Relaxed structures: TaNbS3Se

One point defect at a time was put into TaNbS3Se: Ta vacancy; Nb vacancy. The perfect cell has 24 atoms. Its lattice was held, and the atoms relaxed.

A neutral Ta vacancy in TaNbS3Se (P3m1), 24-atom cell, relaxed in PBE+D3(BJ) (VASP):
23
Lattice="3.3333 -5.7734 0 -6.6666 0 0 0 0 -12.1242" pbc="T T T"
S -1.661 -4.818 -10.577
S 1.681 -4.805 -10.55
S -3.335 -1.919 -10.577
S -0.004 -1.929 -10.625
Nb -3.316 -3.841 -9.02
Nb -0.003 -3.805 -9.021
Nb -5.027 -0.98 -9.04
Nb -1.629 -0.989 -9.021
S -1.649 -4.825 -7.494
S 1.662 -4.816 -7.487
S -3.335 -1.906 -7.494
S 0.009 -1.921 -7.448
S -4.845 -0.875 -4.892
S -3.302 -3.832 -4.723
S 0.06 -3.686 -4.486
S -1.494 -0.995 -4.486
Ta -1.599 -4.898 -3.289
Ta -3.373 -1.825 -3.289
Ta 1.663 -4.815 -3.198
Se -5.323 -1.151 -1.718
Se -3.227 -3.789 -1.529
Se 0.048 -4.351 -1.221
Se -2.076 -0.672 -1.221

A neutral Nb vacancy in TaNbS3Se (P3m1), 24-atom cell, relaxed in PBE+D3(BJ) (VASP):
{"group": "P3m1", "cell": {"a": 6.667, "c": 12.124}, "sites": [["Nb", "3d", 0.0121, 0.5061, 0.747], ["S", "1a", 0, 0, 0.3848], ["S", "1c", "2/3", "1/3", 0.6213], ["S", "1c", "2/3", "1/3", 0.8725], ["S", "3d", 0.0003, 0.5001, 0.385], ["S", "3d", 0.1733, 0.3467, 0.6182], ["S", "3d", 0.1738, 0.3477, 0.8759], ["Se", "1a", 0, 0, 0.1151], ["Se", "3d", 0.5004, 0.0009, 0.1152], ["Ta", "1c", "2/3", "1/3", 0.2596], ["Ta", "3d", 0.1669, 0.3338, 0.2588]]}
